Crystal record: ScHf2Pt3 (P4/mmm)

This crystal was built from ScHf2Rh3 (P4/mmm) by replacing Rh by Pt.

Our DFT code relaxed the cell in r2SCAN, with our DFT code's soft PAW datasets, plane waves to 500 eV, Gaussian smearing of 0.1 eV. A copy was also relaxed with the hybrid HSE06 (our DFT code).

Computing times, on virtual CPUs of a shared AMD EPYC server
Method | k-points | One run
r2SCAN (our DFT code) | 11×11×4 | 54 s on 1 CPU
r2SCAN (VASP) | 11×11×4 | not given
r2SCAN+SOC (our DFT code) | 11×11×4 | 61 s on 2 CPUs
TM (VASP) | 11×11×4 | not given
HISS (our DFT code) | 9×9×3 | 54 s on 4 CPUs
HSE06 (our DFT code) | 9×9×3 | 42 s on 4 CPUs
One run is the wall time to compute the 6-atom cell from scratch, at fixed geometry with those k-points, plus any analysis of its bands, orbitals and charges, which differs between methods.

A machine-learned potential finds that this structure, once disturbed, distorts and gains at least 110 meV per atom. The plasma energy is the unscreened one, from the bands' slopes on the Fermi surface, which was sampled on a fine grid of its own, and not on the k-mesh. It is not the plasmon's energy, which is shifted by transitions between bands. Among metals that have been measured, Drude fits to optical data mostly come within 10% of such values for simple and noble metals. They are up to about 40% lower for transition metals and their compounds, and lower still for strongly correlated ones. The mean over directions is a root mean square. Spin-orbit coupling can matter with Hf and Pt: in tests on metals with 5d elements, it lowered the plasma energy by 5% typically and 17% at most. The product ρλ of resistivity and mean free path follows from the Fermi surface alone, which was sampled on a fine grid of its own, and not on the k-mesh. It assumes one mean free path λ for all electrons, and gives neither ρ nor λ by itself. The smaller it is, the less resistivity a thin film's or wire's surfaces add. As a guide to real films it is rough: among metals that have been measured, fits to resistivity against thickness match it for some, and are larger for most, at times tenfold. The mean over directions is a harmonic one, and can be far from the value in any one direction: here the values in the basal plane and along c differ by a factor of up to 1.7. Spin-orbit coupling can matter with Hf and Pt: in tests on W and Pt, it raised ρλ by 10 to 25%. HSE06 tends to make a metal's bands too wide and its moments too large, so a GGA is often nearer to measurement.

The crystal is tetragonal (P4/mmm). Its primitive cell in JSON:
{"lattice_angstrom": [[3.317, 0.0, 0.0], [0.0, 3.317, 0.0], [0.0, 0.0, 9.9397]], "species": ["Sc", "Pt", "Pt", "Pt", "Hf", "Hf"], "fractional": [[0.0, 0.0, 0.0], [0.5, 0.5, 0.5], [0.5, 0.5, 0.1776], [0.5, 0.5, 0.8224], [0.0, 0.0, 0.3328], [0.0, 0.0, 0.6672]]}

Method | Formation energy (eV/atom) | Volume per atom (Å³) | Drude plasma energy (mean over directions), in eV | Resistivity times mean free path, ρλ (mean over directions), in 10⁻¹⁶ Ω m²
r2SCAN | −1.116 | 18.23 | 5.78 | 8.76
HSE06 | −1.173 | 18.59 | n/a | n/a

It has no band gap in r2SCAN. It has none in HISS or HSE06 either.

At 0 K, PBEsol in our DFT code finds no imaginary vibration at the zone centre, though HSE06 finds it unstable against strain.